Relaxed structures: Si3C

Biaxial strain was applied to Si3C in the (001) plane. Positive strain is tensile. The atoms and the rest of the lattice relaxed, so that the only stress is the imposed one.

Si3C (P-4m2), relaxed in PBEsol+D3(BJ) (VASP):
{"group": "P-4m2", "cell": {"a": 3.38, "c": 4.988}, "sites": [["C", "1a", 0, 0, 0], ["Si", "1c", 0.5, 0.5, 0.5], ["Si", "2g", 0, 0.5, 0.8017]]}

Si3C (P-4m2), relaxed in vdW-DF3-opt2 (Quantum ESPRESSO):
{"group": "P-4m2", "cell": {"a": 3.435, "c": 5.02}, "sites": [["C", "1a", 0, 0, 0], ["Si", "1c", 0.5, 0.5, 0.5], ["Si", "2g", 0, 0.5, 0.7978]]}

Si3C (P-4m2), -0.8% biaxial strain in the (001) plane, relaxed in PBEsol (our DFT code):
{"group": "P-4m2", "cell": {"a": 3.381, "c": 5.042}, "sites": [["C", "1a", 0, 0, 0], ["Si", "1c", 0.5, 0.5, 0.5], ["Si", "2g", 0, 0.5, 0.8014]]}

Si3C (P-4m2), -0.8% biaxial strain in the (001) plane, relaxed in vdW-DF3-opt2 (Quantum ESPRESSO):
{"group": "P-4m2", "cell": {"a": 3.407, "c": 5.049}, "sites": [["C", "1a", 0, 0, 0], ["Si", "1c", 0.5, 0.5, 0.5], ["Si", "2g", 0, 0.5, 0.7983]]}

Si3C (P-4m2), -0.8% biaxial strain in the (001) plane, relaxed in r2SCAN (our DFT code):
{"group": "P-4m2", "cell": {"a": 3.401, "c": 5.027}, "sites": [["C", "1a", 0, 0, 0], ["Si", "1c", 0.5, 0.5, 0.5], ["Si", "2g", 0, 0.5, 0.7975]]}

Si3C (P-4m2), +0.8% biaxial strain in the (001) plane, relaxed in PBEsol (our DFT code):
{"group": "P-4m2", "cell": {"a": 3.436, "c": 4.977}, "sites": [["C", "1a", 0, 0, 0], ["Si", "1c", 0.5, 0.5, 0.5], ["Si", "2g", 0, 0.5, 0.7999]]}

Si3C (P-4m2), +0.8% biaxial strain in the (001) plane, relaxed in vdW-DF3-opt2 (Quantum ESPRESSO):
{"group": "P-4m2", "cell": {"a": 3.462, "c": 4.993}, "sites": [["C", "1a", 0, 0, 0], ["Si", "1c", 0.5, 0.5, 0.5], ["Si", "2g", 0, 0.5, 0.7973]]}

Si3C (P-4m2), +0.8% biaxial strain in the (001) plane, relaxed in r2SCAN (our DFT code):
{"group": "P-4m2", "cell": {"a": 3.456, "c": 4.976}, "sites": [["C", "1a", 0, 0, 0], ["Si", "1c", 0.5, 0.5, 0.5], ["Si", "2g", 0, 0.5, 0.7966]]}

Si3C (P-4m2), +1.6% biaxial strain in the (001) plane, relaxed in PBEsol (our DFT code):
{"group": "P-4m2", "cell": {"a": 3.463, "c": 4.948}, "sites": [["C", "1a", 0, 0, 0], ["Si", "1c", 0.5, 0.5, 0.5], ["Si", "2g", 0, 0.5, 0.7995]]}

Si3C (P-4m2), +1.6% biaxial strain in the (001) plane, relaxed in PBEsol+D3(BJ) (VASP):
{"group": "P-4m2", "cell": {"a": 3.433, "c": 4.925}, "sites": [["C", "1a", 0, 0, 0], ["Si", "1c", 0.5, 0.5, 0.5], ["Si", "2g", 0, 0.5, 0.8005]]}

Si3C (P-4m2), +1.6% biaxial strain in the (001) plane, relaxed in vdW-DF3-opt2 (Quantum ESPRESSO):
{"group": "P-4m2", "cell": {"a": 3.49, "c": 4.966}, "sites": [["C", "1a", 0, 0, 0], ["Si", "1c", 0.5, 0.5, 0.5], ["Si", "2g", 0, 0.5, 0.7969]]}

Si3C (P-4m2), +1.6% biaxial strain in the (001) plane, relaxed in r2SCAN (our DFT code):
{"group": "P-4m2", "cell": {"a": 3.483, "c": 4.951}, "sites": [["C", "1a", 0, 0, 0], ["Si", "1c", 0.5, 0.5, 0.5], ["Si", "2g", 0, 0.5, 0.7962]]}

Si3C (P-4m2), +1.6% biaxial strain in the (001) plane, other dimensions held, relaxed in PBEsol (our DFT code):
{"group": "P-4m2", "cell": {"a": 3.463, "c": 5.008}, "sites": [["C", "1a", 0, 0, 0], ["Si", "1c", 0.5, 0.5, 0.5], ["Si", "2g", 0, 0.5, 0.7989]]}

Si3C (P-4m2), +1.6% biaxial strain in the (001) plane, other dimensions held, relaxed in vdW-DF3-opt2 (Quantum ESPRESSO):
{"group": "P-4m2", "cell": {"a": 3.49, "c": 5.021}, "sites": [["C", "1a", 0, 0, 0], ["Si", "1c", 0.5, 0.5, 0.5], ["Si", "2g", 0, 0.5, 0.7964]]}

Si3C (P-4m2), +1.6% biaxial strain in the (001) plane, other dimensions held, relaxed in r2SCAN (our DFT code):
{"group": "P-4m2", "cell": {"a": 3.483, "c": 5.001}, "sites": [["C", "1a", 0, 0, 0], ["Si", "1c", 0.5, 0.5, 0.5], ["Si", "2g", 0, 0.5, 0.7957]]}
